Relaxed structures: GeSb2Se4

In a sheet of GeSb2Se4, one Se atom in 16 (next to 3 Ge) was replaced by Cl, As or Bi. All runs used one cell of 28 atoms, in which the atoms and the in-plane lattice relaxed.

Cl substituting for Se (next to 3 Ge) in a sheet of GeSb2Se4, 1 in 16, spin-polarized, relaxed in PBEsol:
28
Lattice="7.9532 0 0 -3.9766 6.8877 0 0 0 23.5022" pbc="T T F"
Se 0 0 6.627
Se 3.977 0.008 6.639
Se 1.995 3.44 6.639
Se 5.958 3.44 6.639
Sb 0 2.293 8.17
Sb 3.977 2.296 8.171
Sb -1.991 5.741 8.17
Sb 1.991 5.741 8.17
Se 1.982 1.144 10.093
Se 5.971 1.144 10.093
Se 0 4.592 10.103
Se 3.977 4.599 10.093
Sb 0 0 11.938
Sb -1.966 3.457 11.935
Sb 1.966 3.457 11.935
Sb 0 6.862 11.935
Se 0 2.309 13.539
Se -1.977 5.733 13.539
Se 1.977 5.733 13.539
Se 3.977 2.296 13.633
Ge 2.116 1.221 15.557
Ge 5.838 1.221 15.557
Ge 3.977 4.445 15.557
Ge 0 4.592 15.585
Cl 0 0 16.735
Se 3.977 0.032 16.864
Se 2.016 3.428 16.864
Se 5.937 3.428 16.864

As substituting for Se (next to 3 Ge) in a sheet of GeSb2Se4, 1 in 16, spin-polarized, relaxed in PBEsol:
28
Lattice="7.8865 0 0 -3.9433 6.8299 0 0 0 23.5022" pbc="T T F"
Se 0 0 6.605
Se -1.963 3.42 6.586
Se 1.963 3.42 6.586
Se 0 6.82 6.586
Sb 3.943 2.277 8.11
Sb 0 2.277 8.167
Sb -1.971 5.691 8.167
Sb 1.971 5.691 8.167
Se 1.975 1.14 10.045
Se 5.912 1.14 10.045
Se 3.943 4.55 10.045
Se 0 4.553 10.076
Sb 0 0 11.883
Sb 3.943 0.011 11.956
Sb 1.981 3.41 11.956
Sb 5.905 3.41 11.956
Se 0 2.266 13.537
Se -1.981 5.697 13.537
Se 1.981 5.697 13.537
Se 3.943 2.277 13.603
Ge 0 4.553 15.564
Ge 1.933 1.116 15.67
Ge 5.954 1.116 15.67
Ge 3.943 4.598 15.67
As 0 0 16.907
Se 3.943 0 16.851
Se -1.972 3.415 16.851
Se 1.972 3.415 16.851

Bi substituting for Se (next to 3 Ge) in a sheet of GeSb2Se4, 1 in 16, spin-polarized, relaxed in PBEsol:
28
Lattice="7.9528 0 0 -3.9764 6.8873 0 0 0 23.5022" pbc="T T F"
Se 0 0 6.645
Se -1.986 3.445 6.628
Se 1.986 3.445 6.628
Se 0 6.885 6.628
Sb 3.976 2.296 8.139
Sb 0 2.3 8.188
Sb -1.985 5.737 8.188
Sb 1.985 5.737 8.188
Se 1.988 1.148 10.066
Se 5.965 1.148 10.066
Se 0 4.592 10.067
Se 3.976 4.592 10.066
Sb 0 0 11.882
Sb 3.976 0.003 11.946
Sb 1.991 3.442 11.946
Sb 5.962 3.442 11.946
Se 0 2.285 13.525
Se -1.997 5.745 13.525
Se 1.997 5.745 13.525
Se 3.976 2.296 13.571
Ge 0 4.592 15.5
Ge 2.016 1.164 15.612
Ge 5.937 1.164 15.612
Ge 3.976 4.56 15.612
Se 3.976 0.029 16.769
Se 2.014 3.429 16.769
Se 5.939 3.429 16.769
Bi 0 0 17.182
